Relaxed structures: AuSbPF

In AuSbPF, every Sb atom was replaced by As or Bi. Each began in the structure of AuSbPF, and the atoms and the lattice relaxed within its symmetry.

AuSbPF (P3m1), unstable to distortion according to a learned potential, relaxed in PBE+D3(BJ) (Quantum ESPRESSO):
{"group": "P3m1", "cell": {"a": 4.121, "c": 5.987}, "sites": [["Au", "1a", 0, 0, 0.4427], ["F", "1a", 0, 0, 0.9407], ["P", "1c", "2/3", "1/3", 0.3966], ["Sb", "1c", "2/3", "1/3", 0.975]]}

AuAsPF (P3m1), held on the lattice of AuSbPF, relaxed in PBE+D3(BJ) (Quantum ESPRESSO):
{"group": "P3m1", "cell": {"a": 4.122, "c": 5.988}, "sites": [["As", "1c", "2/3", "1/3", 0.0087], ["Au", "1a", 0, 0, 0.4351], ["F", "1a", 0, 0, 0.928], ["P", "1c", "2/3", "1/3", 0.3832]]}
